Relaxed structures: Pd2Au2Cu

The amount of Cd in Pd2Au2Cu was varied, by putting it in place of one Pd atom (next to 7 Au, 3 Cu and 2 Pd) in cells of 30, 20 and 10 atoms. In each cell the atoms and the lattice relaxed.

Pd2Au2Cu (C2/m), relaxed in PBEsol:
{"group": "C2/m", "cell": {"a": 8.776, "b": 3.855, "c": 8.839, "beta": 90.36}, "sites": [["Au", "4i", 0.0513, 0.5, 0.8494], ["Au", "4i", 0.1513, 0.5, 0.5524], ["Cu", "4i", 0.2483, 0.5, 0.2468], ["Pd", "4i", 0.0518, 0, 0.3461], ["Pd", "4i", 0.1528, 0, 0.0511]]}

Cd substituting for Pd (next to 7 Au, 3 Cu and 2 Pd) in Pd2Au2Cu (C2/m), 8.33% Cd, relaxed in r2SCAN:
30
Lattice="4.4446 -5.8544 0.0059 -4.4446 -5.8544 -0.0059 0.0538 0 -8.9216" pbc="T T T"
Pd 1.402 -7.808 -8.469
Pd 1.402 -3.901 -8.469
Pd -3.034 -5.854 -8.449
Au -0.421 -9.747 -7.592
Au -0.419 -5.854 -7.58
Au -0.421 -1.962 -7.592
Cu -2.16 -7.847 -6.754
Cu -2.16 -3.862 -6.754
Cu 2.187 -5.854 -6.737
Pd 0.499 -7.819 -5.832
Cd -3.953 -5.854 -5.836
Pd 0.499 -3.89 -5.832
Au -1.328 -9.743 -4.922
Au -1.303 -5.854 -4.934
Au -1.328 -1.966 -4.922
Au 1.377 -9.753 -3.964
Au 1.38 -5.854 -3.993
Au 1.377 -1.955 -3.964
Pd -0.432 -7.804 -3.089
Pd 3.997 -5.854 -3.071
Pd -0.432 -3.905 -3.089
Cu 2.256 -7.8 -2.181
Cu -2.189 -5.854 -2.207
Cu 2.256 -3.909 -2.181
Au 0.461 -9.758 -1.338
Au 0.469 -5.854 -1.346
Au 0.461 -1.951 -1.338
Pd -1.363 -7.799 -0.475
Pd -1.363 -3.91 -0.475
Pd 3.089 -5.854 -0.439

Cd substituting for Pd (next to 7 Au, 3 Cu and 2 Pd) in Pd2Au2Cu (C2/m), 8.33% Cd, relaxed in PBEsol:
30
Lattice="4.3998 -5.8219 0.0055 -4.3998 -5.8219 -0.0055 0.0539 0 -8.8319" pbc="T T T"
Pd 1.388 -7.763 -8.385
Pd -3.005 -5.822 -8.378
Pd 1.388 -3.881 -8.385
Au -0.415 -9.691 -7.516
Au -0.415 -5.822 -7.505
Au -0.415 -1.953 -7.516
Cu -2.143 -7.799 -6.679
Cu 2.174 -5.822 -6.662
Cu -2.143 -3.845 -6.679
Pd 0.49 -7.772 -5.772
Cd -3.915 -5.822 -5.779
Pd 0.49 -3.871 -5.772
Au -1.313 -9.689 -4.868
Au -1.288 -5.822 -4.88
Au -1.313 -1.955 -4.868
Au 1.367 -5.822 -3.954
Au 1.363 -9.698 -3.93
Au 1.363 -1.945 -3.93
Pd -0.424 -7.759 -3.059
Pd -0.424 -3.885 -3.059
Pd 3.962 -5.822 -3.037
Cu 2.232 -7.757 -2.165
Cu -2.17 -5.822 -2.188
Cu 2.232 -3.887 -2.165
Au 0.455 -9.701 -1.325
Au 0.463 -5.822 -1.33
Au 0.455 -1.943 -1.325
Pd -1.347 -7.757 -0.468
Pd -1.347 -3.887 -0.468
Pd 3.061 -5.822 -0.432

Cd substituting for Pd (next to 7 Au, 3 Cu and 2 Pd) in Pd2Au2Cu (C2/m), 12.5% Cd, relaxed in r2SCAN:
20
Lattice="4.4288 1.9612 0.0092 -4.4382 5.9048 -0.0164 -0.0481 3.9248 8.9159" pbc="T T T"
Pd 1.337 3.947 0.431
Pd -3.102 5.896 0.463
Au -0.473 1.994 1.319
Au -0.497 5.877 1.336
Cu 2.164 2.029 2.146
Cu 2.207 5.848 2.168
Pd 0.447 3.938 3.083
Cd 0.421 7.858 3.083
Au 3.073 3.948 4.004
Au -1.379 5.86 4.011
Au -3.091 7.892 4.923
Au 1.314 5.858 4.96
Pd -0.487 3.916 5.847
Pd -0.467 7.863 5.816
Cu -2.234 5.892 6.712
Cu -2.232 9.826 6.731
Au 0.409 5.887 7.578
Au 0.403 9.829 7.569
Pd -1.411 7.864 8.429
Pd 3.025 5.886 8.478

Cd substituting for Pd (next to 7 Au, 3 Cu and 2 Pd) in Pd2Au2Cu (C2/m), 12.5% Cd, relaxed in PBEsol:
20
Lattice="4.388 1.9491 0.0109 -4.3957 5.865 -0.015 -0.0447 3.9023 8.8309" pbc="T T T"
Pd 1.324 3.919 0.43
Pd -3.072 5.857 0.448
Au -0.467 1.981 1.307
Au -0.489 5.839 1.322
Cu 2.149 2.009 2.139
Cu 2.185 5.815 2.157
Pd 0.44 3.912 3.057
Cd 0.419 7.808 3.054
Au 3.046 3.924 3.971
Au -1.361 5.825 3.976
Au 1.303 5.824 4.909
Au -3.062 7.84 4.875
Pd -0.476 3.893 5.79
Pd -0.461 7.814 5.767
Cu -2.212 5.856 6.646
Cu -2.211 9.764 6.663
Au 0.408 5.853 7.507
Au 0.401 9.766 7.5
Pd 3.003 5.852 8.399
Pd -1.393 7.813 8.354

Cd substituting for Pd (next to 7 Au, 3 Cu and 2 Pd) in Pd2Au2Cu (C2/m), 25% Cd, relaxed in r2SCAN:
10
Lattice="0 -4.0016 0 -4.4257 2.0008 -0.0148 0.0357 0 -8.9048" pbc="T T T"
Pd -3.07 -2.001 -8.471
Au -0.466 -2.001 -7.585
Cu -2.2 0 -6.822
Cd -3.95 -2.001 -5.836
Au -1.319 -2.001 -4.873
Au -3.023 0 -3.944
Pd -0.391 0 -3.072
Cu -2.171 -2.001 -2.174
Au -3.988 0 -1.342
Pd -1.371 0 -0.48

Cd substituting for Pd (next to 7 Au, 3 Cu and 2 Pd) in Pd2Au2Cu (C2/m), 25% Cd, relaxed in PBEsol:
10
Lattice="0 -3.9724 0 -4.3789 1.9862 -0.023 0.0187 0 -8.8347" pbc="T T T"
Pd -3.053 -1.986 -8.42
Au -0.475 -1.986 -7.529
Cu -2.19 0 -6.753
Cd -3.919 -1.986 -5.8
Au -1.31 -1.986 -4.834
Au -3.004 0 -3.927
Pd -0.397 0 -3.044
Cu -2.155 -1.986 -2.167
Au -3.946 0 -1.341
Pd -1.353 0 -0.473
